Relaxed structures: NaAlPO4F

One point defect at a time was put into NaAlPO4F: F vacancy; Al-on-P antisite; O interstitial. The perfect cell has 48 atoms. Its lattice was held, and the atoms relaxed.

A neutral F vacancy in NaAlPO4F (C2/c), 48-atom cell, spin-polarized, relaxed in HSE06:
{"group": "C2", "cell": {"a": 12.481, "b": 8.234, "c": 11.308, "beta": 121.4}, "sites": [["Al", "4c", 0.0816, 0.0825, 0.4204], ["Al", "4c", 0.0835, 0.5833, 0.9161], ["Al", "4c", 0.2489, 0.0834, 0.2511], ["F", "2a", 0, 0.6527, 0], ["F", "4c", 0.1645, 0.1503, 0.3342], ["F", "4c", 0.1674, 0.5146, 0.8329], ["Na", "2a", 0, 0.9149, 0], ["Na", "2b", 0, 0.761, 0.5], ["Na", "4c", 0.1656, 0.4134, 0.3342], ["Na", "4c", 0.167, 0.2519, 0.8322], ["O", "4c", 0.0116, 0.2936, 0.3959], ["O", "4c", 0.0126, 0.3737, 0.8958], ["O", "4c", 0.0524, 0.6526, 0.2558], ["O", "4c", 0.0542, 0.0124, 0.7507], ["O", "4c", 0.1137, 0.1533, 0.0783], ["O", "4c", 0.114, 0.515, 0.5772], ["O", "4c", 0.1539, 0.8716, 0.4392], ["O", "4c", 0.1541, 0.7935, 0.9357], ["O", "4c", 0.1777, 0.8742, 0.2296], ["O", "4c", 0.1813, 0.793, 0.7285], ["O", "4c", 0.219, 0.5139, 0.0885], ["O", "4c", 0.2195, 0.1529, 0.5904], ["P", "2a", 0, 0.2664, 0], ["P", "2b", 0, 0.4024, 0.5], ["P", "4c", 0.166, 0.7656, 0.3337], ["P", "4c", 0.168, 0.9002, 0.8321]]}

A neutral F vacancy in NaAlPO4F (C2/c), 48-atom cell, spin-polarized, relaxed in PBEsol:
{"group": "C2", "cell": {"a": 12.48, "b": 8.253, "c": 11.292, "beta": 121.34}, "sites": [["Al", "4c", 0.0814, 0.0823, 0.4207], ["Al", "4c", 0.0835, 0.5832, 0.9161], ["Al", "4c", 0.2487, 0.0834, 0.2512], ["F", "2a", 0, 0.654, 0], ["F", "4c", 0.1643, 0.1514, 0.3345], ["F", "4c", 0.1675, 0.5132, 0.8329], ["Na", "2a", 0, 0.9161, 0], ["Na", "2b", 0, 0.7598, 0.5], ["Na", "4c", 0.1655, 0.4145, 0.3342], ["Na", "4c", 0.1671, 0.2507, 0.8322], ["O", "4c", 0.0101, 0.293, 0.3938], ["O", "4c", 0.0114, 0.3745, 0.8938], ["O", "4c", 0.0513, 0.6529, 0.2569], ["O", "4c", 0.0533, 0.0119, 0.7517], ["O", "4c", 0.1146, 0.1536, 0.0774], ["O", "4c", 0.115, 0.5149, 0.5761], ["O", "4c", 0.1551, 0.8722, 0.4415], ["O", "4c", 0.1556, 0.7926, 0.9379], ["O", "4c", 0.1762, 0.8751, 0.2275], ["O", "4c", 0.1802, 0.7923, 0.7264], ["O", "4c", 0.2179, 0.5136, 0.0895], ["O", "4c", 0.2185, 0.1532, 0.5916], ["P", "2a", 0, 0.2671, 0], ["P", "2b", 0, 0.402, 0.5], ["P", "4c", 0.1659, 0.7664, 0.3337], ["P", "4c", 0.1682, 0.8993, 0.8322]]}

A neutral F vacancy in NaAlPO4F (C2/c), 48-atom cell, spin-polarized, relaxed in r2SCAN:
{"group": "C2", "cell": {"a": 12.429, "b": 8.23, "c": 11.234, "beta": 121.24}, "sites": [["Al", "4c", 0.0811, 0.0824, 0.4209], ["Al", "4c", 0.0835, 0.5832, 0.916], ["Al", "4c", 0.2486, 0.0835, 0.2512], ["F", "2a", 0, 0.6534, 0], ["F", "4c", 0.1641, 0.1509, 0.3344], ["F", "4c", 0.1675, 0.5137, 0.8328], ["Na", "2a", 0, 0.9152, 0], ["Na", "2b", 0, 0.7599, 0.5], ["Na", "4c", 0.1654, 0.4137, 0.3345], ["Na", "4c", 0.1671, 0.2515, 0.8323], ["O", "4c", 0.0103, 0.2939, 0.3941], ["O", "4c", 0.0115, 0.3737, 0.8941], ["O", "4c", 0.0514, 0.6524, 0.2572], ["O", "4c", 0.0535, 0.0123, 0.7516], ["O", "4c", 0.1145, 0.1531, 0.0771], ["O", "4c", 0.1149, 0.5154, 0.5758], ["O", "4c", 0.1548, 0.8716, 0.4412], ["O", "4c", 0.1552, 0.7934, 0.9374], ["O", "4c", 0.1764, 0.8744, 0.228], ["O", "4c", 0.1806, 0.7929, 0.7269], ["O", "4c", 0.218, 0.514, 0.0896], ["O", "4c", 0.2187, 0.1529, 0.5916], ["P", "2a", 0, 0.2662, 0], ["P", "2b", 0, 0.4029, 0.5], ["P", "4c", 0.1658, 0.7656, 0.3338], ["P", "4c", 0.1682, 0.9002, 0.8322]]}

A neutral F vacancy in NaAlPO4F (C2/c), 48-atom cell, spin-polarized, relaxed in r2SCAN+rVV10:
{"group": "C2", "cell": {"a": 12.378, "b": 8.213, "c": 11.177, "beta": 121.16}, "sites": [["Al", "4c", 0.0807, 0.0823, 0.4212], ["Al", "4c", 0.0834, 0.5833, 0.9159], ["Al", "4c", 0.2484, 0.0835, 0.2513], ["F", "2a", 0, 0.654, 0], ["F", "4c", 0.1638, 0.1512, 0.3344], ["F", "4c", 0.1675, 0.5132, 0.8326], ["Na", "2a", 0, 0.9155, 0], ["Na", "2b", 0, 0.7596, 0.5], ["Na", "4c", 0.1652, 0.4138, 0.3346], ["Na", "4c", 0.1672, 0.2512, 0.8326], ["O", "4c", 0.0095, 0.294, 0.393], ["O", "4c", 0.0109, 0.3737, 0.8931], ["O", "4c", 0.0508, 0.6523, 0.2581], ["O", "4c", 0.0531, 0.0124, 0.7524], ["O", "4c", 0.115, 0.153, 0.0763], ["O", "4c", 0.1155, 0.5157, 0.5749], ["O", "4c", 0.1552, 0.8715, 0.4423], ["O", "4c", 0.1559, 0.7934, 0.9384], ["O", "4c", 0.1757, 0.8744, 0.2271], ["O", "4c", 0.1802, 0.7929, 0.7259], ["O", "4c", 0.2173, 0.5141, 0.0902], ["O", "4c", 0.2182, 0.1528, 0.5923], ["P", "2a", 0, 0.2662, 0], ["P", "2b", 0, 0.4032, 0.5], ["P", "4c", 0.1658, 0.7655, 0.334], ["P", "4c", 0.1684, 0.9002, 0.8322]]}

A neutral Al-on-P antisite in NaAlPO4F (C2/c), 48-atom cell, spin-polarized, relaxed in HSE06:
48
Lattice="0.2363 -4.117 6.2363 0.2363 4.117 6.2363 -9.6585 4.117 0.0168" pbc="T T T"
O -7.973 3.552 0.653
F -0.793 -0.541 1.608
Na -3.965 1.397 1.566
P -7.184 2.61 1.564
O -1.704 1.728 2.408
O -6.382 3.511 2.512
Al -1.593 -0.036 3.107
O -6.196 0.642 3.7
O -9.5 4.521 3.72
O -1.294 -1.719 3.888
O -4.428 2.419 3.894
F -2.22 0.574 4.691
P -5.419 1.525 4.668
Na -8.676 2.62 4.693
F -5.474 4.691 4.677
Al -8.676 5.798 4.693
Na -2.23 2.754 4.75
O -3.266 -1.698 5.474
O -6.401 2.398 5.481
O -4.652 0.591 5.61
O -0.143 2.459 5.653
O -7.852 4.521 5.665
Al -2.986 -0.001 6.245
Al -6.101 4.081 6.261
Al 0.184 4.104 6.258
O -4.457 3.535 6.839
O -1.312 -0.606 6.857
O -9.194 1.709 7.031
O -2.737 1.708 7.027
O -5.99 5.845 6.961
P -0.511 -1.507 7.804
F -3.729 -0.572 7.802
Na -6.949 1.405 7.838
Na -0.509 1.405 7.767
P -3.729 2.587 7.802
F -6.901 3.576 7.761
O -4.72 1.708 8.578
O -7.923 5.826 8.591
O 0.278 -0.565 8.715
O -3.001 3.535 8.766
Al -7.642 4.104 9.346
Al -4.472 -0.001 9.359
O -2.806 0.591 9.995
O -7.315 2.459 9.952
P -2.039 1.525 10.936
Na -5.228 2.754 10.854
F -8.44 4.645 10.929
O -1.262 0.642 11.905

A neutral Al-on-P antisite in NaAlPO4F (C2/c), 48-atom cell, spin-polarized, relaxed in PBEsol:
48
Lattice="0.2421 -4.1265 6.2351 0.2421 4.1265 6.2351 -9.6521 4.1265 0.0075" pbc="T T T"
Al -0.048 0.026 0.012
O -7.984 3.556 0.624
F -0.83 -0.559 1.549
P -7.181 2.616 1.55
Na -3.961 1.376 1.562
O -1.725 1.743 2.402
O -6.388 3.539 2.498
Al -1.517 -0.035 3.116
O -9.497 4.575 3.647
O -6.186 0.617 3.699
O -1.263 -1.751 3.862
O -4.43 2.414 3.887
F -2.233 0.571 4.688
P -5.419 1.519 4.682
Na -8.666 2.72 4.683
F -5.447 4.698 4.671
Al -8.666 5.682 4.683
Na -2.258 2.743 4.755
O -3.25 -1.712 5.472
O -6.418 2.375 5.497
O -4.653 0.57 5.626
O -0.109 2.488 5.63
O -7.835 4.575 5.72
Al -2.975 -0.001 6.244
Al -6.163 4.091 6.243
O -4.46 3.543 6.819
O -1.292 -0.587 6.861
O -9.17 1.727 7.007
O -2.719 1.711 7.015
O -5.956 5.87 6.957
Na -0.469 1.405 7.742
P -0.499 -1.51 7.809
F -3.719 -0.593 7.797
P -3.719 2.602 7.797
F -6.85 3.567 7.81
Na -6.969 1.405 7.852
O -4.719 1.711 8.579
O -7.92 5.853 8.594
O 0.304 -0.571 8.735
O -2.978 3.543 8.775
Al -4.463 -0.001 9.35
Al -7.632 4.152 9.347
O -2.785 0.57 9.968
O -7.33 2.488 9.964
Na -5.18 2.743 10.839
P -2.019 1.519 10.912
F -8.424 4.713 10.918
O -1.252 0.617 11.895

A neutral Al-on-P antisite in NaAlPO4F (C2/c), 48-atom cell, spin-polarized, relaxed in r2SCAN:
48
Lattice="0.2487 -4.115 6.2095 0.2487 4.115 6.2095 -9.6136 4.115 -0.0042" pbc="T T T"
Al -0.043 0.026 0.016
O -7.952 3.55 0.612
F -0.831 -0.556 1.538
P -7.154 2.619 1.536
Na -3.943 1.384 1.551
O -1.705 1.744 2.392
O -6.363 3.534 2.48
Al -1.509 -0.031 3.097
O -9.426 4.54 3.599
O -6.162 0.609 3.685
O -1.255 -1.746 3.844
O -4.415 2.404 3.864
F -5.435 4.686 4.643
F -2.203 0.571 4.668
P -5.394 1.509 4.656
Na -8.626 2.687 4.653
Na -2.256 2.735 4.733
Al -8.626 5.646 4.653
O -3.223 -1.711 5.447
O -6.384 2.369 5.467
O -4.625 0.572 5.596
O -0.097 2.469 5.606
O -7.826 4.54 5.708
Al -2.951 0.001 6.216
Al -6.129 4.084 6.213
O -1.276 -0.581 6.83
O -4.43 3.541 6.784
O -5.933 5.859 6.919
O -9.126 1.727 6.967
O -2.701 1.717 6.984
Na -0.472 1.403 7.738
P -0.484 -1.496 7.775
F -3.695 -0.583 7.76
Na -6.917 1.403 7.783
P -3.695 2.606 7.76
F -6.808 3.559 7.773
O -4.688 1.717 8.537
O -7.877 5.842 8.549
O 0.313 -0.565 8.699
O -2.96 3.541 8.736
Al -4.439 0.001 9.305
Al -7.595 4.141 9.294
O -2.764 0.572 9.924
O -7.292 2.469 9.914
Na -5.133 2.735 10.788
P -1.996 1.509 10.864
F -8.377 4.683 10.863
O -1.228 0.609 11.836

A neutral Al-on-P antisite in NaAlPO4F (C2/c), 48-atom cell, spin-polarized, relaxed in r2SCAN+rVV10:
48
Lattice="0.2535 -4.1064 6.1836 0.2535 4.1064 6.1836 -9.5728 4.1064 -0.0133" pbc="T T T"
Al -0.042 0.024 0.016
O -7.91 3.542 0.588
F -0.829 -0.562 1.528
Na -3.925 1.379 1.54
P -7.122 2.613 1.523
O -1.708 1.739 2.377
O -6.341 3.527 2.476
Al -1.499 -0.028 3.082
O -9.368 4.529 3.557
O -6.126 0.609 3.652
O -1.234 -1.74 3.829
O -4.383 2.401 3.846
F -2.187 0.576 4.646
P -5.368 1.508 4.632
Na -8.585 2.684 4.626
F -5.41 4.682 4.618
Al -8.585 5.632 4.626
Na -2.245 2.734 4.711
O -3.214 -1.705 5.419
O -6.363 2.367 5.435
O -4.608 0.572 5.58
O -0.103 2.462 5.577
O -7.802 4.529 5.694
Al -2.931 0.002 6.187
Al -6.098 4.079 6.183
O -4.396 3.534 6.738
O -1.256 -0.58 6.788
O -9.07 1.722 6.933
O -5.89 5.846 6.887
O -2.673 1.712 6.955
P -0.475 -1.493 7.742
F -3.672 -0.586 7.724
Na -6.88 1.395 7.74
Na -0.464 1.395 7.708
P -3.672 2.601 7.724
F -6.768 3.544 7.736
O -4.671 1.712 8.493
O -7.846 5.828 8.502
O 0.313 -0.565 8.676
O -2.947 3.534 8.71
Al -7.555 4.131 9.248
Al -4.412 0.002 9.261
O -2.736 0.572 9.868
O -7.24 2.462 9.871
Na -5.098 2.734 10.737
P -1.976 1.508 10.816
F -8.331 4.678 10.809
O -1.218 0.609 11.796

A neutral O interstitial in NaAlPO4F (C2/c), 48-atom cell, relaxed in HSE06:
49
Lattice="0.2363 -4.117 6.2363 0.2363 4.117 6.2363 -9.6585 4.117 0.0168" pbc="T T T"
O -7.353 3.079 0.28
Na -3.758 1.317 1.392
F -0.788 -0.495 1.597
P -6.943 2.394 1.646
O -1.751 1.766 2.43
O -6.379 3.466 2.557
Al -1.512 0.028 3.167
Al -4.691 4.074 3.167
O -6.313 0.576 3.794
O -1.288 -1.711 3.906
O -4.49 2.363 3.918
O -9.507 4.72 3.878
F -2.289 0.58 4.706
P -5.494 1.495 4.711
Na -2.28 2.725 4.737
F -5.445 4.671 4.729
Na -8.671 2.766 4.757
P -8.686 5.654 4.781
O -3.289 -1.705 5.449
O -6.474 2.399 5.478
O 0.031 2.445 5.587
O -4.711 0.575 5.65
O -7.844 4.732 5.675
Al 0.095 -3.978 6.207
Al -3.053 0.011 6.263
Al -6.173 4.018 6.291
O -7.891 0.084 6.847
O -4.503 3.409 6.839
O -1.422 -0.525 6.917
O -9.336 1.853 6.947
O -2.746 1.681 7.063
O -5.716 5.543 7.268
P -0.597 -1.437 7.82
F -3.796 -0.617 7.81
Na -0.511 1.452 7.783
P -3.733 2.563 7.845
F -7.004 3.483 7.835
Na -6.938 1.402 8.164
O -7.901 5.83 8.547
O 0.217 -0.518 8.727
O -4.712 1.692 8.666
O -2.969 3.53 8.76
Al -7.763 4.118 9.377
O -2.789 0.567 9.963
O -7.526 2.416 10.144
F -8.637 4.75 10.815
P -2.061 1.53 10.905
Na -5.266 2.732 10.909
O -1.349 0.596 11.901

A neutral O interstitial in NaAlPO4F (C2/c), 48-atom cell, relaxed in PBEsol:
49
Lattice="0.2421 -4.1265 6.2351 0.2421 4.1265 6.2351 -9.6521 4.1265 0.0075" pbc="T T T"
O -7.325 3.067 0.252
Na -3.738 1.306 1.361
F -0.785 -0.506 1.595
P -6.937 2.395 1.645
O -1.764 1.764 2.427
O -6.384 3.476 2.569
Al -1.51 0.03 3.165
Al -4.686 4.082 3.162
O -6.304 0.582 3.775
O -1.264 -1.707 3.906
O -4.466 2.375 3.917
O -9.489 4.735 3.851
F -2.284 0.593 4.705
P -5.488 1.506 4.708
Na -2.274 2.742 4.739
Na -8.665 2.781 4.745
F -5.436 4.695 4.726
P -8.675 5.673 4.776
O -3.303 -1.7 5.437
O -6.486 2.412 5.469
O 0.017 2.455 5.589
O -4.712 0.579 5.662
O -7.843 4.739 5.683
Al 0.104 -3.99 6.207
Al -3.047 0.01 6.259
Al -6.165 4.028 6.285
O -7.862 0.088 6.817
O -4.484 3.411 6.812
O -1.402 -0.536 6.89
O -9.292 1.849 6.947
O -2.717 1.676 7.065
O -5.689 5.545 7.273
P -0.586 -1.448 7.818
F -3.785 -0.634 7.804
Na -0.502 1.445 7.78
P -3.723 2.563 7.84
F -6.993 3.482 7.83
Na -6.951 1.397 8.17
O -7.91 5.844 8.536
O 0.215 -0.519 8.744
O -4.719 1.689 8.658
O -2.969 3.538 8.772
Al -7.75 4.132 9.371
O -2.766 0.569 9.941
O -7.494 2.431 10.143
F -8.637 4.775 10.801
P -2.049 1.542 10.899
Na -5.242 2.75 10.879
O -1.349 0.606 11.921

A neutral O interstitial in NaAlPO4F (C2/c), 48-atom cell, relaxed in r2SCAN:
49
Lattice="0.2487 -4.115 6.2095 0.2487 4.115 6.2095 -9.6136 4.115 -0.0042" pbc="T T T"
O -7.291 3.059 0.241
Na -3.724 1.311 1.356
F -0.78 -0.501 1.586
P -6.907 2.395 1.626
O -1.751 1.766 2.415
O -6.355 3.472 2.544
Al -1.5 0.03 3.149
Al -4.664 4.071 3.143
O -6.275 0.572 3.761
O -9.445 4.717 3.821
O -1.26 -1.71 3.886
O -4.452 2.36 3.893
F -2.269 0.588 4.682
P -5.462 1.493 4.684
Na -2.263 2.728 4.72
Na -8.623 2.767 4.705
F -5.411 4.677 4.7
P -8.637 5.649 4.742
O -3.279 -1.7 5.41
O -6.449 2.4 5.442
O -4.686 0.576 5.636
O 0.025 2.443 5.562
O -7.809 4.723 5.65
Al 0.108 -3.98 6.181
Al -3.025 0.011 6.23
Al -6.133 4.017 6.252
O -7.824 0.091 6.779
O -4.454 3.405 6.778
O -1.386 -0.53 6.861
O -9.253 1.849 6.905
O -2.7 1.679 7.032
O -5.66 5.533 7.24
Na -0.488 1.447 7.749
P -0.574 -1.436 7.785
F -3.758 -0.627 7.768
P -3.698 2.564 7.802
F -6.954 3.477 7.79
Na -6.903 1.402 8.116
O -7.862 5.833 8.494
O -4.685 1.691 8.617
O 0.225 -0.515 8.707
O -2.948 3.534 8.73
Al -7.708 4.117 9.324
O -2.744 0.562 9.9
O -7.456 2.416 10.089
Na -5.211 2.735 10.834
F -8.586 4.756 10.751
P -2.029 1.529 10.852
O -1.331 0.601 11.87

A neutral O interstitial in NaAlPO4F (C2/c), 48-atom cell, relaxed in r2SCAN+rVV10:
49
Lattice="0.2535 -4.1064 6.1836 0.2535 4.1064 6.1836 -9.5728 4.1064 -0.0133" pbc="T T T"
O -7.245 3.044 0.222
Na -3.698 1.303 1.335
F -0.77 -0.504 1.579
P -6.875 2.39 1.615
O -1.75 1.762 2.402
O -6.335 3.469 2.537
Al -1.492 0.031 3.135
Al -4.643 4.062 3.126
O -6.244 0.57 3.734
O -9.395 4.708 3.783
O -1.242 -1.705 3.869
O -4.423 2.355 3.874
F -2.256 0.593 4.661
P -5.436 1.491 4.663
Na -2.25 2.726 4.703
Na -8.582 2.765 4.67
F -5.385 4.675 4.677
P -8.596 5.637 4.716
O -3.272 -1.694 5.379
O -6.428 2.397 5.413
O 0.019 2.438 5.539
O -4.668 0.576 5.621
O -7.779 4.71 5.631
Al 0.115 -3.973 6.157
Al -3.007 0.011 6.201
Al -6.102 4.009 6.222
O -7.769 0.089 6.723
O -4.42 3.397 6.73
O -1.364 -0.533 6.814
O -9.189 1.842 6.875
O -2.671 1.674 7.004
O -5.621 5.516 7.217
F -3.733 -0.633 7.732
Na -0.479 1.44 7.719
P -0.562 -1.435 7.752
P -3.675 2.559 7.764
F -6.917 3.466 7.754
Na -6.882 1.396 8.079
O -7.832 5.824 8.45
O -4.667 1.688 8.573
O 0.224 -0.512 8.683
O -2.934 3.529 8.7
Al -7.668 4.11 9.279
O -2.715 0.559 9.845
O -7.407 2.414 10.044
F -8.548 4.753 10.697
P -2.01 1.527 10.804
Na -5.173 2.733 10.77
O -1.323 0.604 11.834
